Relaxed structures: Ge

Films of Ge with (001) faces were cut to different thicknesses. Hydrogen caps every broken bond. The in-plane lattice was held at the bulk's, and all atoms relaxed.

The (001) surface of Ge (Fd-3m), 4.3 Å film, hydrogen-capped, relaxed in PBEsol (GPAW):
7
Lattice="4.021 0 0 0 4.021 0 0 0 17.6447" pbc="T T F"
H 1.231 2.011 6.501
H 2.79 2.011 6.501
Ge 0 2.011 7.444
Ge 0 0 8.822
Ge 2.011 0 10.201
H 2.011 1.231 11.143
H 2.011 2.79 11.143

The (001) surface of Ge (Fd-3m), 15.6 Å film, hydrogen-capped, relaxed in PBEsol (GPAW):
15
Lattice="4.021 0 0 0 4.021 0 0 0 29.0181" pbc="T T F"
H 1.235 2.011 6.512
H 2.786 2.011 6.512
Ge 0 2.011 7.455
Ge 0 0 8.841
Ge 2.011 0 10.256
Ge 2.011 2.011 11.672
Ge 0 2.011 13.09
Ge 0 0 14.509
Ge 2.011 0 15.928
Ge 2.011 2.011 17.346
Ge 0 2.011 18.762
Ge 0 0 20.177
Ge 2.011 0 21.563
H 2.011 1.235 22.507
H 2.011 2.786 22.507

The (001) surface of Ge (Fd-3m), 21.3 Å film, hydrogen-capped, relaxed in PBEsol (GPAW):
19
Lattice="4.021 0 0 0 4.021 0 0 0 34.7049" pbc="T T F"
H 1.235 2.011 6.514
H 2.786 2.011 6.514
Ge 0 2.011 7.457
Ge 0 0 8.844
Ge 2.011 0 10.258
Ge 2.011 2.011 11.674
Ge 0 2.011 13.093
Ge 0 0 14.512
Ge 2.011 0 15.932
Ge 2.011 2.011 17.352
Ge 0 2.011 18.773
Ge 0 0 20.193
Ge 2.011 0 21.612
Ge 2.011 2.011 23.031
Ge 0 2.011 24.446
Ge 0 0 25.861
Ge 2.011 0 27.247
H 2.011 1.235 28.191
H 2.011 2.786 28.191
